Relaxed structures: PbTiO3

One point defect at a time was put into PbTiO3: O vacancy (1-fold site); Pb-on-Ti antisite; Ti interstitial. The perfect cell has 30 atoms. Its lattice was held, and the atoms relaxed.

A neutral O vacancy (1-fold site) in PbTiO3 (P4mm), 30-atom cell, relaxed in PBEsol:
29
Lattice="-3.8596 3.8596 4.2641 -3.8596 -3.8596 4.2641 3.8596 0 8.5282" pbc="T T T"
Pb -0.054 -0.053 0.552
Ti -1.95 1.93 2.51
Ti -1.943 -1.93 2.562
O -1.914 1.93 4.3
O -2.026 -1.93 4.369
Pb 0.34 0.261 4.456
Pb -3.914 0.053 4.816
Ti -1.803 -1.93 6.332
O -3.949 -1.93 6.387
O 1.918 0.015 6.383
O -3.925 1.93 6.402
O -0.003 1.93 6.444
O -0.027 -1.93 6.527
O -2.045 -0.012 6.48
Ti -1.867 1.93 6.72
O -1.93 1.93 8.512
Pb -3.519 -0.261 8.72
Pb 0.008 -0.029 9.05
O -1.941 -0.015 10.648
O -0.024 1.93 10.649
O -0.025 -1.93 10.668
O -5.904 0.012 10.744
O 1.869 -0.025 10.679
Ti -1.935 1.93 10.994
Ti -1.933 -1.93 11.095
O -1.94 1.93 12.768
O -1.968 -1.93 12.856
Pb -3.852 0.029 13.314
O -1.99 0.025 14.943

A neutral Pb-on-Ti antisite in PbTiO3 (P4mm), 30-atom cell, relaxed in PBEsol:
30
Lattice="-3.8596 3.8596 4.2641 -3.8596 -3.8596 4.2641 3.8596 0 8.5282" pbc="T T T"
Pb -0.073 -0.039 0.456
Ti -1.922 -1.93 2.511
Ti -1.963 1.93 2.466
O -1.892 1.93 4.213
O -1.896 -1.93 4.27
Pb -3.932 0.039 4.72
Pb 0.059 0.06 4.772
O -3.969 -1.93 6.221
O -1.926 0.105 6.23
O 1.957 -0.009 6.444
O -3.873 1.93 6.366
Pb -1.926 -1.93 6.711
Ti -1.933 1.93 6.765
O -1.898 1.93 8.52
O -1.916 -1.93 8.77
Pb -3.8 -0.06 9.036
Pb -0.002 -0.023 9.1
O -5.786 -0.105 10.495
O -3.739 1.93 10.512
O 1.904 -0.01 10.633
O -3.858 -1.93 10.662
O 0.01 -1.93 10.724
O -1.903 0.009 10.708
O -0.01 1.93 10.66
Ti -1.94 -1.93 11.034
Ti -1.903 1.93 11.041
O -1.99 -1.93 12.805
O -1.96 1.93 12.814
Pb -3.861 0.023 13.364
O -1.955 0.01 14.897

A neutral Ti interstitial in PbTiO3 (P4mm), 30-atom cell, relaxed in PBEsol:
31
Lattice="-3.8596 3.8596 4.2641 -3.8596 -3.8596 4.2641 3.8596 0 8.5282" pbc="T T T"
O -1.976 0 2.253
Ti -0.014 0 2.355
Ti -1.949 -1.962 2.459
Ti -1.949 1.962 2.459
O -1.991 -2.042 4.249
O -1.991 2.042 4.249
Pb -3.83 0 4.723
Pb -0.037 0 5.134
O 1.95 0 6.346
O -1.965 0 6.44
O -3.86 -1.894 6.531
O -0.005 -1.94 6.505
O -3.86 1.894 6.531
O -0.005 1.94 6.505
Ti -1.949 -1.909 6.897
Ti -1.949 1.909 6.897
O -1.99 -1.828 8.661
O -1.99 1.828 8.661
Pb 0.023 0 8.991
Pb -3.908 0 9.093
O -0.004 -1.887 10.497
O -0.004 1.887 10.497
O -1.93 0 10.729
O -5.769 0 10.884
Ti -1.914 -1.888 10.981
Ti -1.914 1.888 10.981
O -1.788 -1.993 12.763
O -1.788 1.993 12.763
Pb -3.845 0 13.234
O -1.868 0 14.676
Pb -3.828 0 16.729
